Relaxed structures: LaCoNiAs2

Films of LaCoNiAs2 with (100) faces were cut to different thicknesses. Each has the bulk's composition, and bare surfaces. The in-plane lattice was held at the bulk's, and all atoms relaxed.

The (100) surface of LaCoNiAs2 (I-4m2), 4.1 Å film, spin-polarized, relaxed in PBEsol:
10
Lattice="4.058 0 0 0 10.1158 0 0 0 15.029" pbc="T T F"
As 2.029 7.985 5.661
As 2.029 2.253 6.237
Ni 0 7.334 6.479
La 0 10.069 6.983
Co 0 2.706 7.122
Co 2.029 7.763 7.907
La 2.029 5.011 8.046
Ni 2.029 2.276 8.55
As 0 7.311 8.792
As 0 2.928 9.368

The (100) surface of LaCoNiAs2 (I-4m2), 6.1 Å film, spin-polarized, relaxed in PBEsol:
15
Lattice="4.058 0 0 0 10.1158 0 0 0 17.0579" pbc="T T F"
As 2.029 1.621 6.252
La 2.029 4.959 6.516
As 2.029 8.642 6.486
Co 0 2.429 6.753
Ni 0 7.698 6.768
La 0 0.074 8.529
Ni 2.029 2.486 8.529
As 0 3.738 8.529
As 0 6.318 8.529
Co 2.029 7.497 8.529
Co 0 2.429 10.305
Ni 0 7.698 10.29
La 2.029 4.959 10.542
As 2.029 8.642 10.572
As 2.029 1.621 10.806

The (100) surface of LaCoNiAs2 (I-4m2), 8.1 Å film, spin-polarized, relaxed in PBEsol:
20
Lattice="4.058 0 0 0 10.1158 0 0 0 19.0869" pbc="T T F"
As 2.029 1.882 6.231
As 2.029 8.318 6.288
La 2.029 5.025 6.583
Co 0 2.713 6.815
Ni 0 7.422 6.811
La 0 0.039 8.083
Ni 2.029 2.653 8.482
Co 2.029 7.409 8.453
As 0 3.75 8.798
As 0 6.31 8.774
As 2.029 1.252 10.313
As 2.029 8.808 10.289
Co 0 2.351 10.634
Ni 0 7.711 10.605
La 2.029 5.097 11.004
Ni 2.029 2.364 12.276
Co 2.029 7.771 12.272
La 0 10.083 12.504
As 0 3.26 12.799
As 0 6.94 12.856
